Relaxed structures: LiTaO3

One point defect at a time was put into LiTaO3: Ta-on-Li antisite; Li interstitial; O interstitial. The perfect cell has 40 atoms. Its lattice was held, and the atoms relaxed.

A neutral Ta-on-Li antisite in LiTaO3 (R3c), 40-atom cell, spin-polarized, relaxed in PBEsol (VASP):
{"group": "R3", "cell": {"a": 10.289, "c": 13.779}, "sites": [["Li", "3a", 0, 0, 0.2258], ["Li", "9b", 0.0022, 0.5058, 0.7217], ["Li", "9b", 0.1704, 0.8267, 0.5501], ["O", "9b", 0.0152, 0.3485, 0.9284], ["O", "9b", 0.0205, 0.1731, 0.4244], ["O", "9b", 0.0266, 0.8531, 0.9347], ["O", "9b", 0.0277, 0.6714, 0.432], ["O", "9b", 0.1456, 0.6714, 0.9315], ["O", "9b", 0.158, 0.4909, 0.4351], ["O", "9b", 0.1607, 0.0158, 0.0998], ["O", "9b", 0.1614, 0.1559, 0.5902], ["Ta", "3a", 0, 0, 0.0032], ["Ta", "3a", 0, 0, 0.4932], ["Ta", "3a", 0, 0, 0.6902], ["Ta", "9b", 0.1671, 0.3398, 0.3383], ["Ta", "9b", 0.1696, 0.8276, 0.8412]]}

A neutral Li interstitial in LiTaO3 (R3c), 40-atom cell, spin-polarized, relaxed in PBEsol (VASP):
{"group": "R3", "cell": {"a": 10.289, "c": 13.779}, "sites": [["Li", "3a", 0, 0, 0.2371], ["Li", "3a", 0, 0, 0.6844], ["Li", "3a", 0, 0, 0.8354], ["Li", "9b", 0.0005, 0.502, 0.2225], ["Li", "9b", 0.1653, 0.8304, 0.0556], ["O", "9b", 0.0199, 0.3505, 0.93], ["O", "9b", 0.0232, 0.1726, 0.4259], ["O", "9b", 0.0234, 0.8588, 0.9301], ["O", "9b", 0.0251, 0.6698, 0.4299], ["O", "9b", 0.1432, 0.6715, 0.9312], ["O", "9b", 0.1584, 0.4876, 0.4301], ["O", "9b", 0.1602, 0.1412, 0.5923], ["O", "9b", 0.165, 0.0171, 0.1002], ["Ta", "3a", 0, 0, 0.0196], ["Ta", "3a", 0, 0, 0.4955], ["Ta", "9b", 0.0034, 0.5019, 0.5083], ["Ta", "9b", 0.1692, 0.8296, 0.3375]]}

A neutral O interstitial in LiTaO3 (R3c), 40-atom cell, relaxed in PBEsol (VASP):
41
Lattice="5.1443 2.97 -4.5929 0 5.9401 4.5929 5.1443 -2.97 4.5929" pbc="T T T"
O 4.234 2.166 -3.028
O 6.097 1.263 -1.307
O 6.122 4.667 -1.316
O 3.115 3.03 -1.211
Li 5.114 2.965 -0.732
Ta 5.161 0.002 0.016
Ta 2.603 4.499 0.013
Ta 7.69 4.468 -0.014
O 4.489 7.118 0.494
O 1.678 -0.203 0.93
O 9.697 1.657 0.911
O 6.796 -0.19 1.004
O 4.51 1.543 0.977
O 1.595 3.21 1.01
O 6.705 3.155 0.98
O 4.231 4.262 0.984
O 7.113 6.006 0.983
Li 2.57 1.515 1.6
Li 7.781 1.522 1.579
Li 5.273 5.795 1.676
Ta 2.583 -1.468 2.293
Ta 5.13 2.958 2.303
Ta 7.608 -1.488 2.391
O 0.685 4.646 3.088
O 3.189 0.087 3.245
O 8.622 2.753 3.204
O 5.988 -1.588 3.327
O 6.121 1.703 3.332
O 3.475 2.783 3.252
O 5.765 4.528 3.261
O 3.542 6.135 3.31
O 8.692 6.131 3.336
Li 7.7 4.429 3.843
Li 2.55 4.465 3.869
Li 5.087 0.07 3.976
Ta 5.17 -2.944 4.56
O 4.202 1.311 5.527
O 7.126 3.126 5.561
O 4.174 4.619 5.595
Li 5.152 2.928 6.118
Ta 5.148 0.044 6.853
